Crystal record: TiCr2TeS5 (Cm)

This crystal was modelled from TiCr2Te6 (C2/m) by replacing 83.3% of the Te by S in an ordered pattern.

Method
The geometry is from rVV10 (our DFT code, 420 eV cutoff) under symmetry constraints. Single-point runs followed with r2SCAN+rVV10 (VASP).

Computing times, on virtual CPUs of a shared AMD EPYC server
Method | k-points | One run
rVV10 (our DFT code) | 9×9×9 | 4 min on 2 CPUs
r2SCAN+rVV10 (VASP) | 9×9×9 | not given
HSE06 (our DFT code) | 5×5×5 | 1.9 min on 6 CPUs
HISS (our DFT code) | 5×5×5 | 2.8 min on 6 CPUs
PBEsol+DMFT (w2dynamics) | 10×10×4 | not given
One run is the wall time to compute the 9-atom cell from scratch, at fixed geometry with those k-points, plus any analysis of its bands, orbitals and charges, which differs between methods. DMFT's k-points and times are for primitive cells, which can have fewer atoms, and one run covers its bands and all the iterations of its loop.

The formation energy's elemental references include the S8 molecule. The density of states is a broadened average over interpolated bands, and can be 20% or more from the value at the Fermi level itself. Bulk TiCr2TeS5 was computed with parallel spins. At its relaxed geometry under rVV10, the lower of two antiparallel starts ends within 15 meV per magnetic atom, so the true order is left open. The geometry comes from the rVV10 functional, which tends to make lattice constants too large, by up to about 3%.

Properties
Method | Formation energy (eV/atom) | Spin moment per atom (μB) | Volume per atom (Å³) | Density of states within 0.4 eV of E_F (states/eV per atom)
rVV10 | −0.856 | 0.50 | 20.23 | 0.48
r2SCAN+rVV10 | n/a | 0.54 | n/a | 0.39

It has no band gap in rVV10, and the states at the Fermi level are mainly Cr d and S p. Local-orbital LDA in the program CP2K has no result, as it failed a test of convergence. Dynamical mean-field theory (PBEsol+DMFT in w2dynamics; U = 4.5 eV and J = 0.7 eV on Cr d; U = 3.7 eV and J = 0.57 eV on Ti d; a static U of 3 eV on S p and 2 eV on Te p) describes the paramagnet at 600 K. Such results depend on U and J, and some true Mott insulators stay metals. The paramagnet is a bad metal, in which d electrons of Cr scatter too strongly to form quasiparticles, so it has no mass enhancement. It has unscreened d moments of up to 2.8 μB.

Stability
Its rVV10 energy of mixing from TiCr2Te6 and TiCr2S6 in the C2/m structure is −24 meV/atom.

Structure
data_TiCr2TeS5
_symmetry_space_group_name_H-M 'Cm'
_symmetry_Int_Tables_number 8
_cell_length_a 13.272
_cell_length_b 3.417
_cell_length_c 8.423
_cell_angle_alpha 90
_cell_angle_beta 107.6
_cell_angle_gamma 90
loop_
_atom_site_label
_atom_site_fract_x
_atom_site_fract_y
_atom_site_fract_z
Ti1 0.0065 0 0.0071
Cr1 0.3545 0 0.6786
Cr2 0.6594 0 0.3112
S1 0.0283 0 0.2959
S2 0.9704 0 0.6924
S3 0.2897 0 0.3797
Te1 0.6821 0 0.6443
S4 0.3689 0 0.9648
S5 0.6403 0 0.0258